Relaxed structures: GeSi3C3Sn

In GeSi3C3Sn, every Ge atom was replaced by Ti or Pb. Each began in the structure of GeSi3C3Sn, and the atoms and the lattice relaxed within its symmetry.

TiSi3C3Sn (P3m1), spin-polarized, unstable to distortion according to a learned potential, relaxed in PBE:
{"group": "P3m1", "cell": {"a": 3.195, "c": 12.782}, "sites": [["C", "1a", 0, 0, 0.4866], ["C", "1b", "1/3", "2/3", 0.2907], ["C", "1c", "2/3", "1/3", 0.735], ["Si", "1a", 0, 0, 0.239], ["Si", "1b", "1/3", "2/3", 0.4387], ["Si", "1c", "2/3", "1/3", 0.877], ["Sn", "1a", 0, 0, 0.6589], ["Ti", "1a", 0, 0, 0.0261]]}

PbSi3C3Sn (P3m1), unstable to distortion according to a learned potential, relaxed in PBE:
{"group": "P3m1", "cell": {"a": 3.242, "c": 14.454}, "sites": [["C", "1a", 0, 0, 0.4841], ["C", "1b", "1/3", "2/3", 0.3115], ["C", "1c", "2/3", "1/3", 0.7034], ["Pb", "1a", 0, 0, 0.073], ["Si", "1a", 0, 0, 0.2688], ["Si", "1b", "1/3", "2/3", 0.4433], ["Si", "1c", "2/3", "1/3", 0.8299], ["Sn", "1a", 0, 0, 0.6379]]}

PbSi3C3Sn (P3m1), held on the lattice of GeSi3C3Sn, relaxed in PBE:
{"group": "P3m1", "cell": {"a": 3.382, "c": 11.532}, "sites": [["C", "1a", 0, 0, 0.4692], ["C", "1b", "1/3", "2/3", 0.2792], ["C", "1c", "2/3", "1/3", 0.7242], ["Pb", "1a", 0, 0, 0.0336], ["Si", "1a", 0, 0, 0.2661], ["Si", "1b", "1/3", "2/3", 0.4403], ["Si", "1c", "2/3", "1/3", 0.8806], ["Sn", "1a", 0, 0, 0.6588]]}
